Crystal record: CaScPt2Ga2 (P-3m1)

CaScPt2Ga2 was modelled from SrScPt2Ga2 (P-3m1) by replacing Sr by Ca.

Method
The geometry is from r2SCAN (our DFT code, 500 eV cutoff) under symmetry constraints. Values from PBEsol (our DFT code) follow a separate relaxation.

Computing times, on virtual CPUs of a shared AMD EPYC server
Method | k-points | One run
r2SCAN (our DFT code) | 11×11×6 | 65 s on 1 CPU
PBEsol (our DFT code) | 11×11×6 | 54 s on 1 CPU
SCAN+rVV10 (VASP) | 11×11×6 | not given
r2SCAN+rVV10 (VASP) | 11×11×6 | not given
HSE06 (our DFT code) | 9×9×5 | 85 s on 6 CPUs
One run is the wall time to compute the 6-atom cell from scratch, at fixed geometry with those k-points, plus any analysis of its bands, orbitals and charges, which differs between methods.

The plasma energy is the unscreened one, from the bands' slopes on the Fermi surface, which was sampled on a fine grid of its own, and not on the k-mesh. It is not the plasmon's energy, which is shifted by transitions between bands. Among metals that have been measured, Drude fits to optical data mostly come within 10% of such values for simple and noble metals. They are up to about 40% lower for transition metals and their compounds, and lower still for strongly correlated ones. The mean over directions is a root mean square. Spin-orbit coupling can matter with Pt: in tests on metals with 5d elements, it lowered the plasma energy by 5% typically and 17% at most. The resistivity is only the part that phonons cause in a perfect, ordered crystal, by the Boltzmann equation with harmonic phonons and no thermal expansion. In tests, half of 74 compounds measured 1.1 to 2 times r2SCAN's value, or 1.2 to 2.1 times PBEsol's, in part from their defects. A quarter measured more, carbides often several times as much, and a few about a third less than was computed. Spin-orbit coupling is left out, and can matter with Pt: in tests with Ta, W, Re, Ir and Pt, leaving it out put the resistivity 4 to 36% low. The mean over directions is the inverse of the mean conductivity, and is near a polycrystal's value.

Structure
The crystal is trigonal (P-3m1). Its primitive cell in fractional coordinates:
a, b, c = 4.372, 4.372, 7.006 Å; α, β, γ = 90°, 90°, 120°
Sc 0 0 0.5
Ga 0.3333 0.6667 0.7098
Ga 0.6667 0.3333 0.2902
Ca 0 0 0
Pt 0.3333 0.6667 0.2979
Pt 0.6667 0.3333 0.7021

Stability
At 0 K, r2SCAN finds no imaginary vibration in a supercell of 192 atoms.

Properties
Property | r2SCAN | PBEsol
Formation energy (eV/atom) | −1.059 | −0.967
Volume per atom (Å³) | 19.33 | 18.83
Resistivity from phonons at 300 K (mean over directions), in μΩ cm | 23.4 | 25.0
Drude plasma energy (mean over directions), in eV | 5.20 | 5.01

It has no band gap in r2SCAN. It has none in HSE06 either.